Trigonal Ta2NbMo3C3 from first principles

The starting structure is that of Ta2C (P-3m1), with 1/2 of the Ta replaced by Mo and 1/6 of the Ta replaced by Nb in one ordered arrangement.

How was it computed?
The geometry is from r2SCAN (our DFT code, 500 eV cutoff) under symmetry constraints. Values from PBEsol (our DFT code) follow a separate relaxation.

Computing times, on virtual CPUs of a shared AMD EPYC server
Method | k-points | One run
r2SCAN (our DFT code) | 12×12×2 | 46 s on 1 CPU
PBEsol (our DFT code) | 12×12×2 | 34 s on 1 CPU
mBEEF (VASP) | 12×12×2 | not given
r2SCAN+D3(BJ)-ATM (our DFT code) | 12×12×2 | 35 s on 1 CPU
HSE06 (our DFT code) | 11×11×2 | 66 s on 4 CPUs
One run is the wall time to compute the 9-atom cell from scratch, at fixed geometry with those k-points, plus any analysis of its bands, orbitals and charges, which differs between methods.

The formation energy's elemental references include diamond-cubic C. The resistivity is only the part that phonons cause in a perfect, ordered crystal, by the Boltzmann equation with harmonic phonons and no thermal expansion. In tests, half of 74 compounds measured 1.1 to 2 times r2SCAN's value, or 1.2 to 2.1 times PBEsol's, in part from their defects. A quarter measured more, carbides often several times as much, and a few about a third less than was computed. Spin-orbit coupling is left out, and can matter with Ta: in tests with Ta, W, Re, Ir and Pt, leaving it out put the resistivity 4 to 36% low. The mean over directions is the inverse of the mean conductivity, and is near a polycrystal's value.

What does the calculation predict?
Method | Formation energy (eV/atom) | Volume per atom (Å³) | Resistivity from phonons at 300 K (mean over directions), in μΩ cm | Bulk modulus (GPa)
r2SCAN | −0.431 | 13.16 | 14.7 | n/a
PBEsol | −0.417 | 12.94 | 12.7 | 272

It has no band gap in r2SCAN, and the states at the Fermi level are mainly Mo d and Ta d. It has none in HSE06 either.

What is known of its stability?
At 0 K, r2SCAN finds no imaginary vibration in a supercell of 450 atoms.

Where are the atoms?
{"space_group": "P3m1 (No. 156)", "abc_angstrom": [3.096, 3.096, 14.265], "angles": [90, 90, 120], "sites": [["C", "1b", 0.3333, 0.6667, 0.0032], ["C", "1b", 0.3333, 0.6667, 0.3349], ["C", "1b", 0.3333, 0.6667, 0.6678], ["Nb", "1a", 0, 0, 0.916], ["Mo", "1c", 0.6667, 0.3333, 0.0835], ["Mo", "1c", 0.6667, 0.3333, 0.4159], ["Mo", "1c", 0.6667, 0.3333, 0.7485], ["Ta", "1a", 0, 0, 0.2486], ["Ta", "1a", 0, 0, 0.5815]]}